Co2TiAl4 (Cm)

This crystal was derived from Co2NiAl4 (Cm; itself made from Al by substitution) by replacing Ni by Ti.

We optimised the atoms and lattice with plane-wave r2SCAN in VASP, keeping the symmetry. For comparison we relaxed it with PBEsol (VASP).

Computing times, on virtual CPUs of a shared Intel Xeon server
Method | k-points | One run
r2SCAN (VASP) | 14×14×6 | 3.4 min on 16 CPUs
PBEsol (VASP) | 14×14×6 | 1.9 min on 6 CPUs
r2SCAN+rVV10 (VASP) | 14×14×6 | 11 min on 6 CPUs
One run is the wall time to compute the 7-atom cell from scratch, at fixed geometry with those k-points, plus any analysis of its bands, orbitals and charges, which differs between methods.

The properties listed below are for a state with no moment on Co. The density of states is a broadened average over interpolated bands, and can be 20% or more from the value at the Fermi level itself.

The crystal is monoclinic (Cm). Its primitive cell in fractional coordinates:
a, b, c = 4.797, 4.797, 7.133 Å; α, β, γ = 92.43°, 92.43°, 34.55°
Al 0.3019 0.3019 0.8407
Al 0.5659 0.5659 0.7409
Al 0.4215 0.4215 0.2782
Al 0.6898 0.6898 0.1226
Co 0.986 0.986 0.9975
Co 0.8783 0.8783 0.5794
Ti 0.1567 0.1567 0.4407

Property | Method and value
Formation energy (eV/atom) | r2SCAN gives −0.324, PBEsol gives −0.364
Volume per atom (Å³) | r2SCAN gives 13.29, PBEsol gives 13.26
Density of states at E_F (states/eV per atom) | r2SCAN gives 0.55, PBEsol gives 0.66

It has no band gap in r2SCAN, and the states at the Fermi level are mainly Co d and Ti d. The machine-learned potential SevenNet-0 has no result, as it relaxes the parent to another structure. The force field EAM has no result, as it relaxes the parent to another structure.